Relaxed structures: Ge5Si3

In Ge5Si3, one Si atom in 12 (site 3 of 3) was replaced by B, Al or Sb. All runs used one cell of 32 atoms, in which the atoms and the lattice relaxed.

Ge5Si3 (Cm), relaxed in PBEsol (GPAW):
{"group": "Cm", "cell": {"a": 13.104, "b": 3.951, "c": 6.842, "beta": 100.03}, "sites": [["Ge", "2a", 0.0631, 0.5, 0.1831], ["Ge", "2a", 0.0642, 0, 0.6927], ["Ge", "2a", 0.3094, 0, 0.4366], ["Ge", "2a", 0.3133, 0.5, 0.9376], ["Ge", "2a", 0.4999, 0, 0.4999], ["Si", "2a", 0, 0, 0.0001], ["Si", "2a", 0.2496, 0.5, 0.2485], ["Si", "2a", 0.2505, 0, 0.7516]]}

B substituting for Si (site 3 of 3) in Ge5Si3 (Cm), 1 in 12, relaxed in PBEsol (GPAW):
32
Lattice="-5.3271 -1.9475 -6.6884 -6.5024 5.8678 -0.0141 7.6685 1.954 -6.6695" pbc="T T T"
Ge -3.534 3.907 -12.146
Si -1.191 3.943 -11.639
Ge -0.619 1.927 -10.45
Ge -0.78 5.87 -10.221
Ge 1.792 1.909 -9.988
Ge -4.718 3.975 -10.01
Ge -4.128 1.971 -8.754
Ge 2.37 3.92 -8.731
Ge -3.869 5.874 -8.695
Si -8.278 3.92 -8.351
Si -1.773 2.003 -8.332
B -1.787 5.867 -8.348
Ge 5.254 1.747 -7.234
Ge -1.257 4.123 -7.244
Ge -1.16 0.019 -7.083
Ge -7.684 1.953 -7.08
Si -5.322 1.967 -6.684
Si 1.098 3.931 -6.706
Si -5.284 5.871 -6.739
Si 1.104 7.791 -6.696
Ge -4.729 -0.013 -5.476
Ge 1.758 1.974 -5.474
Ge -4.735 3.935 -5.443
Si 4.128 1.948 -5.088
Si -2.36 3.945 -5.079
Si -2.376 -0.05 -4.986
Ge -1.841 1.973 -3.793
Ge -1.806 5.893 -3.774
Ge 0.562 1.948 -3.348
Ge -5.996 3.912 -3.344
Ge -5.307 5.86 -2.056
Si -2.945 1.909 -1.648

Al substituting for Si (site 3 of 3) in Ge5Si3 (Cm), 1 in 12, relaxed in PBEsol (GPAW):
32
Lattice="-5.3824 -1.97 -6.7632 -6.5732 5.9385 -0.0126 7.7526 1.9764 -6.7476" pbc="T T T"
Ge -3.598 3.972 -12.286
Si -1.223 3.979 -11.869
Ge -0.678 2.02 -10.564
Ge 1.737 1.98 -10.135
Ge -4.82 3.97 -10.145
Ge -4.21 5.949 -8.851
Ge -4.168 1.996 -8.839
Ge 2.391 3.959 -8.833
Si -8.375 3.964 -8.457
Si -1.794 1.99 -8.423
Al -1.795 5.939 -8.434
Ge -1.208 0.005 -7.192
Ge -7.768 1.988 -7.211
Ge -1.171 3.932 -7.152
Ge 5.386 2.014 -7.137
Si 1.163 0 -6.767
Si -5.392 1.979 -6.767
Si -5.386 -1.949 -6.748
Si 1.19 3.937 -6.742
Ge -4.758 0.018 -5.507
Ge 1.825 1.965 -5.515
Ge -4.754 3.963 -5.547
Si -2.387 0.004 -5.09
Si 4.187 1.99 -5.053
Si -2.391 3.93 -5.082
Ge -8.391 3.966 -3.861
Ge -1.834 1.968 -3.792
Ge -1.85 5.922 -3.824
Ge 0.596 1.98 -3.381
Ge -5.98 3.956 -3.417
Ge -5.371 5.932 -2.086
Si -2.985 1.973 -1.67

Sb substituting for Si (site 3 of 3) in Ge5Si3 (Cm), 1 in 12, relaxed in PBEsol (GPAW):
32
Lattice="-5.377 -1.9906 -6.7914 -6.5677 5.9704 -0.003 7.7592 1.9907 -6.7853" pbc="T T T"
Ge -3.587 3.991 -12.341
Si -1.216 3.957 -11.935
Ge -0.664 2.013 -10.612
Ge 1.762 2.025 -10.21
Ge -4.802 3.938 -10.203
Ge -4.171 1.986 -8.864
Ge 2.397 3.979 -8.875
Ge -4.378 5.97 -8.917
Si -1.797 1.961 -8.483
Si -8.361 3.978 -8.479
Sb -1.79 5.97 -8.473
Ge -1.201 -0.009 -7.224
Ge -7.757 1.996 -7.237
Ge 5.427 2.157 -7.096
Ge -1.132 3.814 -7.099
Si -5.333 -1.974 -6.784
Si 1.166 0 -6.75
Si -5.381 1.985 -6.791
Si 1.243 3.973 -6.77
Ge -4.756 3.966 -5.57
Ge -4.76 0.011 -5.549
Ge 1.818 1.985 -5.538
Si -2.394 0.039 -5.127
Si -2.407 3.959 -5.063
Si 4.172 1.993 -5.045
Ge -8.305 3.981 -4.012
Ge -1.821 1.98 -3.811
Ge -1.848 5.954 -3.822
Ge 0.606 1.998 -3.394
Ge -5.922 3.983 -3.405
Ge -5.357 5.98 -2.098
Si -2.987 2.019 -1.7
